Relaxed structures: Mg2Zn3S4Se

Films of Mg2Zn3S4Se with (010) faces were cut to different thicknesses. Each has the bulk's composition, and bare surfaces. Indices refer to the conventional cell of the ordered crystal (Cm). The in-plane lattice was held at the bulk's, and all atoms relaxed.

Mg2Zn3S4Se (Cm), relaxed in PBEsol:
{"group": "Cm", "cell": {"a": 20.36, "b": 3.904, "c": 5.521, "beta": 105.73}, "sites": [["Mg", "2a", 0.2019, 0, 0.2092], ["Mg", "2a", 0.3028, 0.5, 0.8088], ["S", "2a", 0.1978, 0.5, 0.4643], ["S", "2a", 0.306, 0, 0.0728], ["S", "2a", 0.4028, 0.5, 0.6421], ["S", "2a", 0.4977, 0, 0.2369], ["Se", "2a", 0.0955, 0, 0.836], ["Zn", "2a", 0.0954, 0.5, 0.5748], ["Zn", "2a", 0.4046, 0, 0.4077], ["Zn", "2a", 0.4956, 0.5, 0.9973]]}

The (010) surface of Mg2Zn3S4Se (Cm), 3.9 Å film, relaxed in HSE06:
20
Lattice="19.7365 0.0005 0 -0.0006 5.5716 0 0 0 14.9521" pbc="T T F"
Se 11.794 4.008 5.907
S 7.891 4.002 6.204
S 15.95 3.845 6.456
S 3.817 3.848 6.594
S 0.018 4.028 6.716
Zn 9.83 3.01 6.83
Mg 13.798 3.032 7.053
Mg 5.967 3.038 7.207
Zn 17.847 2.994 7.37
Zn 11.768 0.234 7.461
Zn 1.899 3.02 7.491
Zn 7.979 0.208 7.582
Mg 15.835 0.252 7.745
Mg 3.93 0.246 7.899
Zn 19.699 0.225 8.122
S 9.887 1.242 8.236
S 13.685 1.063 8.358
S 6.082 1.059 8.497
S 17.759 1.216 8.749
Se 1.926 1.222 9.045

The (010) surface of Mg2Zn3S4Se (Cm), 3.9 Å film, relaxed in PBEsol:
20
Lattice="19.5982 0.0001 0 -0.0008 5.5213 0 0 0 14.9521" pbc="T T F"
Se 11.702 3.969 5.879
S 7.842 3.967 6.18
S 15.854 3.761 6.452
S 3.776 3.764 6.607
S 0.021 3.999 6.734
Zn 9.76 2.991 6.823
Mg 13.677 3.042 7.128
Mg 5.948 3.045 7.296
Zn 11.669 0.237 7.41
Zn 17.738 2.973 7.411
Zn 7.939 0.212 7.541
Zn 1.87 2.998 7.542
Mg 15.748 0.285 7.656
Mg 3.878 0.281 7.824
Zn 19.56 0.231 8.129
S 9.82 1.239 8.218
S 13.575 1.003 8.345
S 6.056 1 8.5
S 17.641 1.207 8.772
Se 1.903 1.208 9.074

The (010) surface of Mg2Zn3S4Se (Cm), 3.9 Å film, relaxed in r2SCAN:
20
Lattice="19.6684 0.0011 0 -0.0005 5.5474 0 0 0 14.9521" pbc="T T F"
Se 11.745 3.992 5.9
S 7.872 3.987 6.196
S 15.905 3.807 6.463
S 3.794 3.81 6.605
S 0.019 4.014 6.726
Zn 9.797 3.001 6.829
Mg 13.738 3.034 7.079
Mg 5.957 3.039 7.237
Zn 11.717 0.235 7.442
Zn 17.796 2.984 7.389
Zn 1.883 3.008 7.51
Zn 7.962 0.21 7.563
Mg 15.792 0.266 7.715
Mg 3.904 0.26 7.873
Zn 19.631 0.228 8.123
S 9.853 1.24 8.226
S 13.629 1.037 8.347
S 6.071 1.032 8.489
S 17.706 1.214 8.756
Se 1.911 1.218 9.052

The (010) surface of Mg2Zn3S4Se (Cm), 5.9 Å film, relaxed in HSE06:
30
Lattice="19.7365 0.0005 0 -0.0006 5.5716 0 0 0 16.9042" pbc="T T F"
Se 11.78 4.2 6.293
S 3.908 4.094 6.365
S 7.919 4.149 6.442
S 15.883 4.063 6.393
S 19.705 4.197 6.43
Mg 5.923 2.895 6.739
Mg 13.857 2.881 6.737
Zn 1.922 3.122 6.825
Zn 9.815 2.994 6.889
Zn 17.825 3.016 6.879
S 5.997 1.195 8.452
S 13.779 1.185 8.452
Se 1.923 1.316 8.452
S 9.851 1.27 8.452
S 17.799 1.305 8.452
Mg 3.989 5.37 8.452
Zn 7.933 5.378 8.452
Zn 11.798 5.422 8.452
Mg 15.825 5.392 8.452
Zn 19.671 5.422 8.452
Zn 9.815 2.994 10.016
Zn 17.825 3.016 10.025
Zn 1.922 3.122 10.079
Mg 5.923 2.895 10.166
Mg 13.857 2.881 10.167
S 3.908 4.094 10.539
S 7.919 4.149 10.462
S 15.883 4.063 10.511
S 19.705 4.197 10.474
Se 11.78 4.2 10.611

The (010) surface of Mg2Zn3S4Se (Cm), 5.9 Å film, relaxed in PBEsol:
30
Lattice="19.5982 0.0001 0 -0.0008 5.5213 0 0 0 16.9042" pbc="T T F"
Se 11.677 4.177 6.297
S 15.79 4.024 6.381
S 3.862 4.056 6.352
S 7.883 4.127 6.445
S 19.566 4.179 6.437
Mg 5.885 2.867 6.753
Mg 13.755 2.853 6.752
Zn 9.746 2.97 6.938
Zn 17.711 3.007 6.925
Zn 1.898 3.115 6.871
S 13.662 1.143 8.452
S 5.978 1.155 8.452
S 9.783 1.24 8.452
Se 1.895 1.301 8.452
S 17.69 1.292 8.452
Mg 3.956 5.305 8.452
Zn 7.891 5.306 8.452
Zn 11.704 5.348 8.452
Mg 15.721 5.327 8.452
Zn 19.53 5.36 8.452
Zn 9.746 2.97 9.966
Zn 17.711 3.007 9.979
Zn 1.898 3.115 10.033
Mg 5.885 2.867 10.151
Mg 13.755 2.853 10.152
S 15.79 4.024 10.523
S 7.883 4.127 10.459
S 19.566 4.179 10.467
S 3.862 4.056 10.552
Se 11.677 4.177 10.607

The (010) surface of Mg2Zn3S4Se (Cm), 5.9 Å film, relaxed in r2SCAN:
30
Lattice="19.6684 0.0011 0 -0.0005 5.5474 0 0 0 16.9042" pbc="T T F"
Se 11.73 4.189 6.298
S 15.838 4.038 6.394
S 3.884 4.07 6.365
S 7.902 4.136 6.447
S 19.637 4.186 6.437
Mg 5.905 2.877 6.735
Mg 13.805 2.862 6.731
Zn 9.783 2.988 6.915
Zn 17.771 3.014 6.905
Zn 1.909 3.121 6.851
S 5.988 1.181 8.452
S 13.72 1.172 8.452
Se 1.907 1.31 8.452
S 9.818 1.261 8.452
S 17.747 1.3 8.452
Mg 3.973 5.346 8.452
Zn 7.912 5.348 8.452
Zn 11.752 5.392 8.452
Mg 15.772 5.367 8.452
Zn 19.603 5.395 8.452
Zn 9.783 2.988 9.989
Zn 17.771 3.014 9.999
Zn 1.909 3.121 10.054
Mg 5.905 2.877 10.169
Mg 13.805 2.862 10.173
S 15.838 4.038 10.51
S 3.884 4.07 10.539
S 7.902 4.136 10.457
S 19.637 4.186 10.467
Se 11.73 4.189 10.606

The (010) surface of Mg2Zn3S4Se (Cm), 7.8 Å film, relaxed in HSE06:
40
Lattice="19.7365 0.0005 0 -0.0006 5.5716 0 0 0 18.8562" pbc="T T F"
Se 11.768 4.222 6.147
S 3.879 4.075 6.362
S 15.923 4.051 6.353
S 7.908 4.176 6.374
S 19.709 4.177 6.494
Mg 5.92 2.956 6.827
Mg 13.851 2.982 6.784
Zn 9.817 3.072 6.901
Zn 17.828 3.022 7.017
Zn 1.92 3.122 6.97
Zn 11.788 5.547 8.198
Mg 15.835 5.449 8.313
Zn 7.94 5.474 8.29
S 13.788 1.235 8.423
S 9.844 1.332 8.41
Mg 3.983 5.409 8.365
Zn 19.674 5.455 8.429
S 5.992 1.234 8.494
Se 1.922 1.336 8.588
S 17.804 1.326 8.566
S 7.935 4.111 10.29
Se 11.79 4.122 10.268
Zn 9.806 2.669 10.427
S 3.919 4.02 10.433
S 15.86 4.02 10.362
S 19.712 4.118 10.446
Mg 13.852 2.623 10.491
Mg 5.967 2.663 10.544
Zn 17.809 2.689 10.566
Zn 1.92 2.761 10.658
Zn 7.96 0.236 11.839
Zn 11.789 0.337 11.886
Mg 15.788 0.17 12.03
Zn 19.685 0.287 11.956
Mg 3.983 0.196 12.072
S 9.841 1.391 12.362
S 6.056 1.265 12.504
S 13.747 1.29 12.494
S 17.776 1.39 12.482
Se 1.901 1.436 12.71

The (010) surface of Mg2Zn3S4Se (Cm), 7.8 Å film, relaxed in PBEsol:
40
Lattice="19.5982 0.0001 0 -0.0008 5.5213 0 0 0 18.8562" pbc="T T F"
Se 11.664 4.205 6.159
S 3.831 4.027 6.35
S 15.834 4 6.343
S 7.869 4.161 6.385
S 19.57 4.153 6.515
Mg 13.744 2.971 6.827
Mg 5.884 2.935 6.862
Zn 1.897 3.109 7.02
Zn 9.747 3.062 6.956
Zn 17.713 3.008 7.069
Zn 11.691 5.49 8.207
Zn 7.899 5.416 8.302
Mg 15.737 5.392 8.305
S 13.675 1.197 8.439
S 9.775 1.317 8.421
Mg 3.946 5.348 8.36
Zn 19.535 5.391 8.449
S 5.968 1.198 8.513
Se 1.893 1.324 8.606
S 17.7 1.315 8.585
S 15.766 3.959 10.343
S 7.9 4.076 10.271
Se 11.692 4.084 10.251
Zn 9.736 2.63 10.407
S 3.875 3.957 10.418
S 19.574 4.078 10.435
Mg 13.746 2.587 10.496
Mg 5.938 2.631 10.551
Zn 1.892 2.729 10.649
Zn 17.699 2.655 10.554
Zn 7.915 0.247 11.787
Zn 11.697 0.348 11.836
Zn 19.546 0.301 11.901
Mg 3.945 0.21 12.029
Mg 15.683 0.174 11.994
S 9.771 1.392 12.341
S 6.035 1.239 12.513
S 13.63 1.267 12.507
S 17.669 1.401 12.471
Se 1.865 1.445 12.698

The (010) surface of Mg2Zn3S4Se (Cm), 7.8 Å film, relaxed in r2SCAN:
40
Lattice="19.6684 0.0011 0 -0.0005 5.5474 0 0 0 18.8562" pbc="T T F"
Se 11.718 4.212 6.158
S 3.854 4.049 6.364
S 15.881 4.024 6.354
S 7.889 4.168 6.385
S 19.641 4.167 6.507
Mg 5.902 2.937 6.823
Mg 13.8 2.965 6.78
Zn 9.783 3.07 6.928
Zn 17.774 3.019 7.042
Zn 1.907 3.119 6.995
Zn 11.741 5.519 8.207
Zn 7.92 5.447 8.3
Mg 15.784 5.423 8.313
S 13.732 1.222 8.424
S 9.81 1.327 8.413
Mg 3.966 5.383 8.367
Zn 19.605 5.427 8.44
S 5.981 1.221 8.496
Se 1.907 1.331 8.591
S 17.752 1.323 8.571
S 7.917 4.096 10.285
Se 11.741 4.106 10.265
Zn 9.771 2.653 10.416
S 3.897 3.995 10.432
S 15.815 3.996 10.36
S 19.644 4.101 10.443
Mg 5.95 2.649 10.543
Mg 13.8 2.61 10.489
Zn 1.907 2.745 10.649
Zn 17.755 2.674 10.556
Zn 7.94 0.244 11.814
Zn 11.741 0.346 11.861
Zn 19.617 0.297 11.928
Mg 15.737 0.164 12.033
Mg 3.966 0.191 12.076
S 9.807 1.393 12.349
S 6.047 1.25 12.502
S 13.688 1.276 12.493
S 17.724 1.395 12.471
Se 1.884 1.437 12.698
